Computed properties of TaNbSb2O10 (Amm2)

This crystal was built from TaNbV2O10 (Amm2; itself made from Ta2O5 by substitution) by replacing V by Sb.

Method
The DFT code relaxed the cell in r2SCAN, with the DFT code's soft PAW datasets, plane waves to 500 eV, Gaussian smearing of 0.02 eV. A copy was also relaxed with the hybrid HSE06 and PBEsol.

Computing times, on virtual CPUs of a shared AMD EPYC server
Method | k-points | One run
r2SCAN | 4×4×4 | 69 s on 1 CPU
PBEsol | 4×4×4 | 44 s on 1 CPU
r2SCAN+D3(BJ) | 4×4×4 | 49 s on 1 CPU
HSE06 | 3×3×3 | 1.7 min on 1 CPU
HISS | 3×3×3 | 1.9 min on 1 CPU
One run is the wall time to compute the 14-atom cell from scratch, at fixed geometry with those k-points, plus any analysis of its bands, orbitals and charges, which differs between methods. Semilocal runs correct the energies, forces and stresses of HSE06 and HISS for a coarse k-mesh, and a single run's time leaves them out.

Spin-orbit coupling is left out of the properties listed below, though the crystal holds Sb. The HSE06 k-mesh is coarse, which can put its gap about 0.05 eV off.

Structure
{"space_group": "Amm2 (No. 38)", "abc_angstrom": [7.095, 7.03, 9.446], "angles": [90, 90, 90], "sites": [["O", "2a", 0, 0, 0.0004], ["O", "4c", 0.2785, 0, 0.1897], ["O", "4d", 0, 0.22, 0.3102], ["O", "2b", 0.5, 0, 0.5008], ["O", "4c", 0.2217, 0, 0.6897], ["O", "4e", 0.5, 0.2795, 0.3106], ["Sb", "2a", 0, 0, 0.7988], ["Sb", "2b", 0.5, 0, 0.2993], ["Nb", "2a", 0, 0, 0.2], ["Ta", "2b", 0.5, 0, 0.7002]]}

Stability
At 0 K, r2SCAN finds no imaginary vibration at the zone centre.

Properties
Band gap (eV): r2SCAN gives 3.78, HSE06 gives 4.92, PBEsol gives 3.04
Formation energy (eV/atom): r2SCAN gives −2.080, HSE06 gives −1.968, PBEsol gives −1.937
Volume per atom (Å³): r2SCAN gives 16.83, HSE06 gives 16.81, PBEsol gives 16.89
Mean static permittivity: r2SCAN gives 11.4, PBEsol gives 12.4
Bulk modulus (GPa): HSE06 gives 87, PBEsol gives 77

In r2SCAN the gap is indirect; the valence edge is mainly O p.